Computed properties of Ca4AuSnN2 (Amm2)

The starting structure is a calculated one from the Open Quantum Materials Database.

Structure relaxed by r2SCAN in our DFT code. Relaxed separately: PBEsol (our DFT code) and the machine-learned potential PET-MAD-S 1.6.

Computing times, on virtual CPUs of a shared AMD EPYC server
Method | k-points | One run
r2SCAN (our DFT code) | 10×8×10 | 2 min on 2 CPUs
r2SCAN (VASP) | 10×8×10 | not given
PBEsol (our DFT code) | 10×8×10 | 2.4 min on 1 CPU
r2SCAN+SOC (our DFT code) | 10×8×10 | 2.4 min on 4 CPUs
HSE06 (our DFT code) | 10×8×10 | 76 s on 16 CPUs
HSEsol (our DFT code) | 10×8×10 | 78 s on 16 CPUs
PET-MAD-S 1.6 | n/a | under 1 s on 1 CPU
One run is the wall time to compute the 8-atom cell from scratch, at fixed geometry with those k-points, plus any analysis of its bands, orbitals and charges, which differs between methods.

The density of states is a broadened average over interpolated bands, and can be 20% or more from the value at the Fermi level itself.

The crystal is orthorhombic (Amm2). Its primitive cell in extended XYZ format, in Å:
8
Lattice="0 -3.5443 0 4.9353 0 0 0 1.7721 9.5918" pbc="T T T"
N 0 0 7.96
N 2.468 0 0.398
Ca 0 -1.772 9.575
Ca 0 -1.772 6.358
Ca 2.468 -1.772 1.985
Ca 2.468 0 8.332
Sn 2.468 0 4.785
Au 0 0 3.622

At 0 K, PBEsol finds no imaginary vibration at the zone centre, though PET-MAD-S 1.6 finds it unstable, with imaginary vibration in a supercell of 64 atoms (down to 59i cm⁻¹).

Property | r2SCAN | PBEsol | PET-MAD-S 1.6
Formation energy (eV/atom) | −0.880 | −0.821 | −0.886
Volume per atom (Å³) | 20.97 | 20.35 | 21.02
Bulk modulus (GPa) | n/a | 56 | 53
Density of states at E_F (states/eV per atom) | 0.23 | 0.28 | n/a
Shear modulus (GPa) | n/a | 32 | 31
Debye temperature from elasticity (K) | n/a | 301 | 298
Highest phonon at Γ (cm⁻¹) | n/a | 465 | 469

It has no band gap in r2SCAN. It has none in HSE06 or HSEsol either.